Ag5Pt2 (I4/mmm)

This crystal was modelled from Ag5Cu2 (I4/mmm) by replacing Cu by Pt.

Method
Structure relaxed by r2SCAN in a DFT program. Relaxed separately: the hybrid HSE06, PBEsol and the machine-learned potential MACE-MPA-0.

Computing times, on virtual CPUs of a shared AMD EPYC server
Method | k-points | One run
r2SCAN | 12×12×12 | 2.1 min on 1 CPU
PBEsol | 12×12×12 | 81 s on 1 CPU
r2SCAN+SOC | 12×12×12 | 62 s on 4 CPUs
HSE06 | 10×10×10 | 34 s on 16 CPUs
MACE-MPA-0 | n/a | under 1 s on 1 CPU
One run is the wall time to compute the 7-atom cell from scratch, at fixed geometry with those k-points, plus any analysis of its bands, orbitals and charges, which differs between methods.

HSE06 tends to make a metal's bands too wide and its moments too large, so a GGA is often nearer to measurement. The density of states is a broadened average over interpolated bands, and can be 20% or more from the value at the Fermi level itself.

Structure
The crystal is tetragonal (I4/mmm). Its primitive cell in POSCAR format:
Ag5Pt2
1.0
0 -2.8303 0
-2.8303 0 0
1.4151 -1.4151 -14.4787
Pt Ag
2 5
Direct
0.2835 0.7165 0.433
0.7165 0.2835 0.567
0 0 0
0.1462 0.8538 0.7077
0.8538 0.1462 0.2923
0.4268 0.5732 0.1463
0.5732 0.4268 0.8537

Stability
At 0 K, PBEsol finds no imaginary vibration at the zone centre.

Properties
Property | r2SCAN | HSE06 | PBEsol | MACE-MPA-0
Formation energy (eV/atom) | −0.004 | −0.002 | 0.006 | 0.004
Volume per atom (Å³) | 16.57 | 16.78 | 16.07 | 17.15
Bulk modulus (GPa) | 135 | n/a | 154 | 109
Density of states at E_F (states/eV per atom) | 0.55 | 0.38 | 0.62 | n/a
Shear modulus (GPa) | 40 | n/a | 47 | 38
Debye temperature from elasticity (K) | 228 | n/a | 246 | 223
Highest phonon at Γ (cm⁻¹) | n/a | n/a | 182 | 149

It has no band gap in r2SCAN. It has none in HSE06 either.